Relaxed structures: Zn2SbI

In Zn2SbI at 0.5 GPa, every Zn atom was replaced by Mg, Cd or Hg. Each began in the structure of Zn2SbI, and the atoms and the lattice relaxed at 0.5 GPa within its symmetry.

Zn2SbI (P-6m2), at 0.5 GPa, relaxed in PBEsol (VASP):
{"group": "P-6m2", "cell": {"a": 4.028, "c": 6.871}, "sites": [["I", "1e", "2/3", "1/3", 0], ["Sb", "1b", 0, 0, 0.5], ["Zn", "2h", "1/3", "2/3", 0.2908]]}

Mg2SbI (P-6m2), at 0.5 GPa, relaxed in PBEsol (VASP):
{"group": "P-6m2", "cell": {"a": 4.255, "c": 7.066}, "sites": [["I", "1e", "2/3", "1/3", 0], ["Mg", "2h", "1/3", "2/3", 0.2945], ["Sb", "1b", 0, 0, 0.5]]}

Cd2SbI (P-6m2), at 0.5 GPa, relaxed in PBEsol (VASP):
{"group": "P-6m2", "cell": {"a": 4.238, "c": 7.381}, "sites": [["Cd", "2h", "1/3", "2/3", 0.2841], ["I", "1e", "2/3", "1/3", 0], ["Sb", "1b", 0, 0, 0.5]]}

Hg2SbI (P-6m2), at 0.5 GPa, relaxed in PBEsol (VASP):
{"group": "P-6m2", "cell": {"a": 4.126, "c": 7.799}, "sites": [["Hg", "2h", "1/3", "2/3", 0.2736], ["I", "1e", "2/3", "1/3", 0], ["Sb", "1b", 0, 0, 0.5]]}
